Relaxed structures: Ta2N

The amount of Ge in Ta2N was varied, by putting it in place of one Ta atom in cells of 27 and 9 atoms. In each cell the atoms and the lattice relaxed.

Ta2N (P-31m), relaxed in SOGGA (VASP):
{"group": "P-31m", "cell": {"a": 5.256, "c": 4.907}, "sites": [["N", "1a", 0, 0, 0], ["N", "2d", "1/3", "2/3", 0.5], ["Ta", "6k", 0, 0.3332, 0.2473]]}

Ta2N (P-31m), relaxed in LDA (VASP):
{"group": "P-31m", "cell": {"a": 5.238, "c": 4.898}, "sites": [["N", "1a", 0, 0, 0], ["N", "2d", "1/3", "2/3", 0.5], ["Ta", "6k", 0, 0.3334, 0.2472]]}

Ge substituting for Ta in Ta2N (P-31m), 5.56% Ge, relaxed in r2SCAN (our DFT code):
27
Lattice="2.5919 -4.6068 -4.91 -5.3313 0 -4.989 2.5919 4.6068 -4.91" pbc="T T T"
Ta 3.345 0 -11.178
Ta -1.888 -3.071 -11.126
Ta 0.795 -1.545 -11.07
Ta -1.844 0 -11.114
Ta 0.795 1.545 -11.07
Ta -1.888 3.071 -11.126
N -0.078 0 -9.87
Ta -0.957 -1.52 -8.657
Ta -0.957 1.52 -8.657
Ta 1.694 0 -8.64
N -2.704 -1.559 -7.429
N 2.587 -1.517 -7.377
N 2.587 1.517 -7.377
N -2.704 1.559 -7.429
N -0.039 -2.901 -7.321
N -0.039 2.901 -7.321
Ta 0.848 -1.495 -6.076
Ta -1.834 0 -6.131
Ta 0.848 1.495 -6.076
N -0.064 0 -4.85
Ge -3.562 0 -3.99
Ta 1.746 -3.098 -3.738
Ta -0.94 -1.558 -3.67
Ta -0.94 1.558 -3.67
Ta 1.746 3.098 -3.738
Ta 1.709 0 -3.646
N -0.179 0 -0.172

Ge substituting for Ta in Ta2N (P-31m), 5.56% Ge, relaxed in PBEsol (our DFT code):
27
Lattice="2.5844 -4.5821 -4.8858 -5.3064 0 -4.9594 2.5844 4.5821 -4.8858" pbc="T T T"
Ta -1.872 -3.054 -11.06
Ta -1.829 0 -11.057
Ta 3.339 0 -11.108
Ta -1.872 3.054 -11.06
Ta 0.797 -1.535 -11.022
Ta 0.797 1.535 -11.022
N 5.001 0 -9.925
N -0.07 0 -9.823
Ta -0.947 -1.509 -8.605
Ta 1.69 0 -8.593
Ta -0.947 1.509 -8.605
N -2.694 -1.542 -7.385
N -2.694 1.542 -7.385
N -0.035 -2.905 -7.296
N 2.581 -1.513 -7.337
N 2.581 1.513 -7.337
N -0.035 2.905 -7.296
Ta 0.847 -1.488 -6.057
Ta -1.82 0 -6.104
Ta 0.847 1.488 -6.057
N -0.06 0 -4.838
Ge -3.549 0 -3.935
Ta 1.741 -3.077 -3.709
Ta -0.93 -1.55 -3.657
Ta -0.93 1.55 -3.657
Ta 1.741 3.077 -3.709
Ta 1.704 0 -3.634

Ge substituting for Ta in Ta2N (P-31m), 5.56% Ge, relaxed in SOGGA (VASP):
27
Lattice="2.5832 -4.5743 -4.8772 -5.2994 0 -4.9482 2.5832 4.5743 -4.8772" pbc="T T T"
Ta 3.342 0 -11.082
Ta -1.866 -3.049 -11.035
Ta 0.799 -1.531 -11.005
Ta -1.825 0 -11.035
Ta 0.799 1.531 -11.005
Ta -1.866 3.049 -11.035
N 5.005 0 -9.9
N -0.067 0 -9.806
Ta -0.943 -1.506 -8.589
Ta 1.69 0 -8.578
Ta -0.943 1.506 -8.589
N -2.69 -1.538 -7.37
N -2.69 1.538 -7.37
N -0.033 -2.907 -7.288
N 2.579 -1.511 -7.323
N 2.579 1.511 -7.323
N -0.033 2.907 -7.288
Ta -1.819 0 -6.09
Ta 0.847 -1.487 -6.05
Ta 0.847 1.487 -6.05
N -0.057 0 -4.832
Ge -3.548 0 -3.912
Ta 1.739 -3.07 -3.7
Ta -0.927 -1.547 -3.652
Ta -0.927 1.547 -3.652
Ta 1.739 3.07 -3.7
Ta 1.704 0 -3.63

Ge substituting for Ta in Ta2N (P-31m), 5.56% Ge, relaxed in r2SCAN+SOC (our DFT code):
27
Lattice="2.5906 -4.6057 -4.9068 -5.3297 0 -4.9862 2.5906 4.6057 -4.9068" pbc="T T T"
Ta 3.344 0 -11.169
Ta -1.887 -3.07 -11.118
Ta 0.794 -1.544 -11.066
Ta -1.844 0 -11.109
Ta 0.794 1.544 -11.066
Ta -1.887 3.07 -11.118
N -0.079 0 -9.866
Ta -0.956 -1.518 -8.652
Ta -0.956 1.518 -8.652
Ta 1.694 0 -8.637
N -2.704 -1.558 -7.425
N 2.584 -1.517 -7.372
N 2.584 1.517 -7.372
N -2.704 1.558 -7.425
N -0.038 -2.9 -7.316
N -0.038 2.9 -7.316
Ta 0.847 -1.494 -6.073
Ta -1.836 0 -6.126
Ta 0.847 1.494 -6.073
N -0.065 0 -4.847
Ge -3.564 0 -3.984
Ta 1.745 -3.097 -3.734
Ta -0.939 -1.558 -3.669
Ta -0.939 1.558 -3.669
Ta 1.745 3.097 -3.734
Ta 1.708 0 -3.644
N -0.177 0 -0.169

Ge substituting for Ta in Ta2N (P-31m), 5.56% Ge, relaxed in HSE06 (our DFT code):
27
Lattice="2.5864 -4.5941 -4.8986 -5.321 0 -4.9779 2.5864 4.5941 -4.8986" pbc="T T T"
Ta 3.344 0 -11.156
Ta -1.884 -3.063 -11.107
Ta -1.846 0 -11.083
Ta -1.884 3.063 -11.107
Ta 0.795 -1.539 -11.045
Ta 0.795 1.539 -11.045
N -0.077 0 -9.843
Ta -0.956 -1.514 -8.633
Ta 1.692 0 -8.617
Ta -0.956 1.514 -8.633
N -2.698 -1.554 -7.41
N 2.582 -1.51 -7.36
N 2.582 1.51 -7.36
N -2.698 1.554 -7.41
N -0.041 -2.901 -7.31
N -0.041 2.901 -7.31
Ta 0.845 -1.492 -6.066
Ta -1.836 0 -6.111
Ta 0.845 1.492 -6.066
N -0.06 0 -4.841
Ge -3.565 0 -3.97
Ta 1.741 -3.087 -3.732
Ta -0.938 -1.554 -3.661
Ta -0.938 1.554 -3.661
Ta 1.741 3.087 -3.732
Ta 1.703 0 -3.635
N -0.172 0 -0.172

Ge substituting for Ta in Ta2N (P-31m), 16.7% Ge, relaxed in r2SCAN (our DFT code):
9
Lattice="-0.165 0 -4.8638 2.6725 -4.6953 0.0884 -2.6725 -4.6953 -0.0884" pbc="T T T"
Ge -0.975 -4.695 -3.81
Ta -1.006 -7.831 -3.672
Ta -1.006 -1.56 -3.672
N -0.007 -6.492 -2.35
N -0.007 -2.898 -2.35
Ta 0.785 -4.695 -1.281
Ta -1.781 -6.219 -1.194
Ta -1.781 -3.171 -1.194
N 2.444 -4.695 -0.021

Ge substituting for Ta in Ta2N (P-31m), 16.7% Ge, relaxed in PBEsol (our DFT code):
9
Lattice="-0.1676 0 -4.8475 2.667 -4.6444 0.0896 -2.667 -4.6444 -0.0896" pbc="T T T"
Ge -0.997 -4.644 -3.798
Ta -1 -7.741 -3.657
Ta -1 -1.548 -3.657
N -0.012 -6.385 -2.349
N -0.012 -2.904 -2.349
Ta -1.783 -6.156 -1.208
Ta 0.787 -4.644 -1.247
Ta -1.783 -3.133 -1.208
N 2.462 -4.644 -0.009

Ge substituting for Ta in Ta2N (P-31m), 16.7% Ge, relaxed in SOGGA (VASP):
9
Lattice="-0.1623 0 -4.8388 2.6622 -4.6334 0.0867 -2.6622 -4.6334 -0.0867" pbc="T T T"
Ge -0.996 -4.633 -3.785
Ta -0.993 -7.723 -3.649
Ta -0.993 -1.544 -3.649
N -0.012 -6.36 -2.349
N -0.012 -2.907 -2.349
Ta -1.78 -6.143 -1.207
Ta 0.787 -4.633 -1.239
Ta -1.78 -3.124 -1.207
N 2.467 -4.633 -0.008

Ge substituting for Ta in Ta2N (P-31m), 16.7% Ge, relaxed in LDA (VASP):
9
Lattice="-0.1653 0 -4.8252 2.6565 -4.6212 0.0883 -2.6565 -4.6212 -0.0883" pbc="T T T"
Ge -0.995 -4.621 -3.782
Ta -0.993 -7.702 -3.639
Ta -0.993 -1.541 -3.639
N -0.012 -6.35 -2.338
N -0.012 -2.893 -2.338
Ta -1.775 -6.125 -1.201
Ta 0.784 -4.621 -1.241
Ta -1.775 -3.117 -1.201
N 2.454 -4.621 -0.009

Ge substituting for Ta in Ta2N (P-31m), 16.7% Ge, relaxed in r2SCAN+SOC (our DFT code):
9
Lattice="-0.1668 0 -4.8644 2.6717 -4.6916 0.0893 -2.6717 -4.6916 -0.0893" pbc="T T T"
Ge -0.977 -4.692 -3.814
Ta -1.007 -7.825 -3.672
Ta -1.007 -1.558 -3.672
N -0.007 -6.486 -2.35
N -0.007 -2.897 -2.35
Ta 0.783 -4.692 -1.277
Ta -1.781 -6.214 -1.196
Ta -1.781 -3.169 -1.196
N 2.444 -4.692 -0.02

Ge substituting for Ta in Ta2N (P-31m), 16.7% Ge, relaxed in HSE06 (our DFT code):
9
Lattice="-0.1639 0 -4.8498 2.6677 -4.6766 0.0876 -2.6677 -4.6766 -0.0876" pbc="T T T"
Ge -0.981 -4.677 -3.786
Ta -1.003 -7.799 -3.661
Ta -1.003 -1.555 -3.661
N -0.009 -6.452 -2.351
N -0.009 -2.901 -2.351
Ta 0.787 -4.677 -1.263
Ta -1.781 -6.196 -1.201
Ta -1.781 -3.158 -1.201
N 2.456 -4.677 -0.014
